Computed properties of TaFeCo2As2 (Pmc21)

TaFeCo2As2 was derived from MnCoGe (Pnma) by making a 1 + 1 superlattice of Mn and Fe (010) planes, then replacing Ge by As, then replacing Mn by Ta.

How was it computed?
VASP relaxed the cell in r2SCAN, with PBE PAW potentials (Fe, Co, As, Ta_pv), a 500 eV cutoff, Gaussian smearing of 0.1 eV. A copy was also relaxed with PBEsol (VASP) and the machine-learned potential SevenNet-l3i5.

Computing times, on virtual CPUs of a shared Intel Xeon server
Method | k-points | One run
r2SCAN (VASP) | 8×5×4 | not given
r2SCAN (GPAW) | 8×5×4 | 8 min on 8 CPUs
PBEsol (VASP) | 8×5×4 | not given
rMS-RPBEl (VASP) | 8×5×4 | not given
SevenNet-l3i5 | n/a | under 1 s on 1 CPU
PBEsol+DMFT (w2dynamics) | 10×6×6 | not given
One run is the wall time to compute the 12-atom cell from scratch, at fixed geometry with those k-points, plus any analysis of its bands, orbitals and charges, which differs between methods. DMFT's k-points and times are for primitive cells, which can have fewer atoms, and one run covers its bands and all the iterations of its loop.

r2SCAN tends to overstate a metal's moments. The spins were started parallel, and another order may lie lower.

Where are the atoms?
The crystal is orthorhombic (Pmc21). Its primitive cell in extended XYZ format, in Å:
12
Lattice="0 0 -3.6891 0 -6.2246 0 -6.9756 0 0" pbc="T T T"
Fe -2.297 -2.979 -2.767
Fe -1.191 -6.092 -2.767
Ta -4.674 -3.275 -0.922
Ta -5.789 -0.163 -0.922
Co -6.544 -2.215 -2.767
Co -0.433 -3.99 -0.922
Co -3.055 -0.878 -0.922
Co -3.92 -5.327 -2.767
As -4.32 -1.416 -2.767
As -2.579 -4.798 -0.922
As -0.909 -1.686 -0.922
As -6.144 -4.528 -2.767

What is known of its stability?
At 0 K, SevenNet-l3i5 finds no imaginary vibration in a supercell of 24 atoms.

What does the calculation predict?
Property | Method and value
Formation energy (eV/atom) | r2SCAN gives −0.235, PBEsol gives −0.326, SevenNet-l3i5 gives −0.294
Spin moment per atom (μB) | r2SCAN gives 0.77, PBEsol gives 0.51
Volume per atom (Å³) | r2SCAN gives 13.35, PBEsol gives 12.89, SevenNet-l3i5 gives 13.30
Bulk modulus (GPa) | SevenNet-l3i5 gives 171

It has no band gap in r2SCAN, and the states at the Fermi level are mainly Co d and Fe d. Dynamical mean-field theory (PBEsol+DMFT in w2dynamics; U = 7.3 eV and J = 0.88 eV on Co d; U = 6.6 eV and J = 0.82 eV on Fe d; a static U of 2 eV on As p) describes the paramagnet at 600 K. Such results depend on U and J, and some true Mott insulators stay metals. The paramagnet is a bad metal, in which d electrons of Fe scatter too strongly to form quasiparticles, so it has no mass enhancement. It has unscreened d moments of up to 2.2 μB.